Relaxed structures: Al2Au

One point defect at a time was put into Al2Au: Al vacancy; Al-on-Au antisite. The perfect cell has 24 atoms. Its lattice was held, and the atoms relaxed.

Al2Au (I4/mcm), relaxed in PBEsol (GPAW):
{"group": "I4/mcm", "cell": {"a": 6.216, "c": 5.379}, "sites": [["Al", "8h", 0.1498, 0.3502, 0.5], ["Au", "4a", 0, 0, 0.25]]}

A neutral Al vacancy in Al2Au (I4/mcm), 24-atom cell, relaxed in PBEsol (GPAW):
{"group": "Imm2", "cell": {"a": 8.79, "b": 10.758, "c": 8.79}, "sites": [["Al", "2a", 0, 0, 0.7806], ["Al", "2b", 0, 0.5, 0.1672], ["Al", "2b", 0, 0.5, 0.8657], ["Al", "4c", 0.1508, 0.5, 0.5052], ["Al", "4c", 0.1519, 0, 0.4937], ["Al", "4d", 0, 0.2454, 0.344], ["Al", "4d", 0, 0.2544, 0.6443], ["Al", "8e", 0.1501, 0.2503, 0.0063], ["Au", "8e", 0.2449, 0.3758, 0.7528], ["Au", "8e", 0.2499, 0.1263, 0.7564]]}

A neutral Al-on-Au antisite in Al2Au (I4/mcm), 24-atom cell, relaxed in PBEsol (GPAW):
{"group": "I422", "cell": {"a": 8.79, "c": 10.758}, "sites": [["Al", "2a", 0, 0, 0], ["Al", "16k", 0.0924, 0.2462, 0.3721], ["Al", "16k", 0.1073, 0.2549, 0.8745], ["Au", "2b", 0, 0, 0.5], ["Au", "4c", 0, 0.5, 0], ["Au", "4d", 0, 0.5, 0.25], ["Au", "4e", 0, 0, 0.2347]]}
